Relaxed structures: Co5PdNi

Biaxial strain was applied to Co5PdNi in the (001) plane. Positive strain is tensile. Indices refer to the conventional cell of the ordered crystal (Cm). The atoms and the rest of the lattice relaxed, so that the only stress is the imposed one.

Co5PdNi (Cm), -2% biaxial strain in the (001) plane, spin-polarized, relaxed in PBE (VASP):
{"group": "Cm", "cell": {"a": 8.259, "b": 2.503, "c": 7.756, "beta": 96.09}, "sites": [["Co", "2a", 0.1432, 0, 0.5694], ["Co", "2a", 0.2152, 0.5, 0.84], ["Co", "2a", 0.285, 0, 0.157], ["Co", "2a", 0.3562, 0.5, 0.4327], ["Co", "2a", 0.4284, 0, 0.7039], ["Ni", "2a", 0.0717, 0.5, 0.2967], ["Pd", "2a", 0.0004, 0, 0.0002]]}

Co5PdNi (Cm), -1% biaxial strain in the (001) plane, spin-polarized, relaxed in PBE (VASP):
{"group": "Cm", "cell": {"a": 8.343, "b": 2.528, "c": 7.662, "beta": 95.7}, "sites": [["Co", "2a", 0.1436, 0, 0.5705], ["Co", "2a", 0.2164, 0.5, 0.8415], ["Co", "2a", 0.2842, 0, 0.1557], ["Co", "2a", 0.3555, 0.5, 0.4318], ["Co", "2a", 0.4285, 0, 0.7029], ["Ni", "2a", 0.0714, 0.5, 0.2974], ["Pd", "2a", 0.0004, 0, 0.0001]]}

Co5PdNi (Cm), +1% biaxial strain in the (001) plane, spin-polarized, relaxed in PBE (VASP):
{"group": "Cm", "cell": {"a": 8.512, "b": 2.579, "c": 7.482, "beta": 94.74}, "sites": [["Co", "2a", 0.1449, 0, 0.5728], ["Co", "2a", 0.219, 0.5, 0.8446], ["Co", "2a", 0.2821, 0, 0.1531], ["Co", "2a", 0.3538, 0.5, 0.4296], ["Co", "2a", 0.4288, 0, 0.7007], ["Ni", "2a", 0.0709, 0.5, 0.2993], ["Pd", "2a", 0.0005, 0, 0.9999]]}

Co5PdNi (Cm), +2% biaxial strain in the (001) plane, spin-polarized, relaxed in PBE (VASP):
{"group": "Cm", "cell": {"a": 8.597, "b": 2.605, "c": 7.389, "beta": 94.08}, "sites": [["Co", "2a", 0.1458, 0, 0.5741], ["Co", "2a", 0.2208, 0.5, 0.846], ["Co", "2a", 0.2808, 0, 0.1519], ["Co", "2a", 0.3526, 0.5, 0.4283], ["Co", "2a", 0.4289, 0, 0.6993], ["Ni", "2a", 0.0705, 0.5, 0.3006], ["Pd", "2a", 0.0005, 0, 0.9998]]}

Co5PdNi (Cm), +2% biaxial strain in the (001) plane, other dimensions held, spin-polarized, relaxed in PBE (VASP):
{"group": "Cm", "cell": {"a": 8.596, "b": 2.605, "c": 7.573, "beta": 95.36}, "sites": [["Co", "2a", 0.1446, 0, 0.5723], ["Co", "2a", 0.2182, 0.5, 0.8437], ["Co", "2a", 0.2829, 0, 0.1537], ["Co", "2a", 0.3542, 0.5, 0.4302], ["Co", "2a", 0.4286, 0, 0.7011], ["Ni", "2a", 0.0711, 0.5, 0.299], ["Pd", "2a", 0.0004, 0, 0.9999]]}
